Crystal record: In2AlAsN2 (Cm)

In2AlAsN2 was modelled from In2AlN3 (Cmc21; itself made from InN by substitution) by replacing 33.3% of the N by As in an ordered pattern.

How was it computed?
Structure relaxed by PBE in the program VASP. Relaxed separately: the machine-learned potential PET-MAD-S 1.6.

Computing times, on virtual CPUs of a shared server
Method | k-points | One run
PBE (VASP) | 9×6×9 | 3.3 min on 8 CPUs
PET-MAD-S 1.6 | n/a | under 1 s on 1 CPU
One run is the wall time to compute the 12-atom cell from scratch, at fixed geometry with those k-points, plus any analysis of its bands, orbitals and charges, which differs between methods.

The density of states is a broadened average over interpolated bands, and can be 20% or more from the value at the Fermi level itself. The orbitals' densities at the program's own Fermi level add up to more than the PBE density of states. Two such values in three are over 10% too low, and some by half.

Where are the atoms?
{"space_group": "Cm (No. 8)", "abc_angstrom": [19.583, 3.489, 6.134], "angles": [90, 91.99, 90], "sites": [["As", "2a", 0.0416, 0, 0.3337], ["N", "2a", 0.5953, 0, 0.8739], ["N", "2a", 0.3966, 0, 0.4237], ["N", "2a", 0.9564, 0, 0.8487], ["N", "2a", 0.7214, 0, 0.3799], ["As", "2a", 0.2851, 0, 0.8908], ["Al", "2a", 0.051, 0, 0.9255], ["Al", "2a", 0.9324, 0, 0.5396], ["In", "2a", 0.6226, 0, 0.5262], ["In", "2a", 0.4157, 0, 0.044], ["In", "2a", 0.698, 0, 0.0332], ["In", "2a", 0.284, 0, 0.4608]]}

What does the calculation predict?
Property | Method and value
Formation energy (eV/atom) | PBE gives −0.170, PET-MAD-S 1.6 gives −0.350
Volume per atom (Å³) | PBE gives 17.45, PET-MAD-S 1.6 gives 16.86
Bulk modulus (GPa) | PET-MAD-S 1.6 gives 110
Density of states within 0.4 eV of E_F (states/eV per atom) | PBE gives 0.17

It has no band gap in PBE, and the states at the Fermi level are mainly As p, N p and In s.

What is known of its stability?
At 0 K, PET-MAD-S 1.6 finds no imaginary vibration in a supercell of 24 atoms. Its PBE energy of mixing from In2AlN3 and In2AlAs3 in the Cmc21 structure is +170 meV/atom.